Relaxed structures: BaFe2HfO6

In BaFe2HfO6, every Hf atom was replaced by Ti or Zr. Each began in the structure of BaFe2HfO6, and the atoms and the lattice relaxed within its symmetry.

BaFe2HfO6 (P4/mmm), spin-polarized, unstable to distortion according to a learned potential, relaxed in r2SCAN (VASP):
{"group": "P4/mmm", "cell": {"a": 3.862, "c": 7.586}, "sites": [["Ba", "1c", 0.5, 0.5, 0], ["Fe", "2g", 0, 0, 0.2594], ["Hf", "1d", 0.5, 0.5, 0.5], ["O", "1a", 0, 0, 0], ["O", "1b", 0, 0, 0.5], ["O", "4i", 0, 0.5, 0.3009]]}

BaFe2HfO6 (P4/mmm), spin-polarized, unstable to distortion according to a learned potential, relaxed in PBEsol (Quantum ESPRESSO) (doubtful):
{"group": "P4/mmm", "cell": {"a": 3.769, "c": 7.483}, "sites": [["Ba", "1c", 0.5, 0.5, 0], ["Fe", "2g", 0, 0, 0.2553], ["Hf", "1d", 0.5, 0.5, 0.5], ["O", "1a", 0, 0, 0], ["O", "1b", 0, 0, 0.5], ["O", "4i", 0, 0.5, 0.297]]}
